Relaxed structures: TiCoSi

In TiCoSi, every Co atom was replaced by Ni, Mo or W. Each began in the structure of TiCoSi, and the atoms and the lattice relaxed within its symmetry.

TiWSi (P-62m), relaxed in PBEsol (VASP):
{"group": "P-62m", "cell": {"a": 6.878, "c": 3.246}, "sites": [["Si", "1b", 0, 0, 0.5], ["Si", "2c", "1/3", "2/3", 0], ["Ti", "3g", 0, 0.3934, 0.5], ["W", "3f", 0, 0.7351, 0]]}

TiMoSi (P-62m), held on the lattice of TiCoSi, relaxed in PBEsol (VASP):
{"group": "P-62m", "cell": {"a": 5.954, "c": 3.682}, "sites": [["Mo", "3f", 0, 0.7504, 0], ["Si", "1b", 0, 0, 0.5], ["Si", "2c", "1/3", "2/3", 0], ["Ti", "3g", 0, 0.4249, 0.5]]}
